Relaxed structures: SrSe

Biaxial strain was applied to SrSe in the (001) plane. Positive strain is tensile. The atoms and the rest of the lattice relaxed, so that the only stress is the imposed one.

SrSe (Fm-3m), +1% biaxial strain in the (001) plane, relaxed in PBEsol (Quantum ESPRESSO):
{"group": "I4/mmm", "cell": {"a": 4.425, "c": 6.178}, "sites": [["Se", "2b", 0, 0, 0.5], ["Sr", "2a", 0, 0, 0]]}

SrSe (Fm-3m), +2% biaxial strain in the (001) plane, relaxed in PBEsol (Quantum ESPRESSO):
{"group": "I4/mmm", "cell": {"a": 4.468, "c": 6.161}, "sites": [["Se", "2b", 0, 0, 0.5], ["Sr", "2a", 0, 0, 0]]}

SrSe (Fm-3m), +3% biaxial strain in the (001) plane, relaxed in LDA (VASP):
{"group": "I4/mmm", "cell": {"a": 4.468, "c": 6.089}, "sites": [["Se", "2b", 0, 0, 0.5], ["Sr", "2a", 0, 0, 0]]}
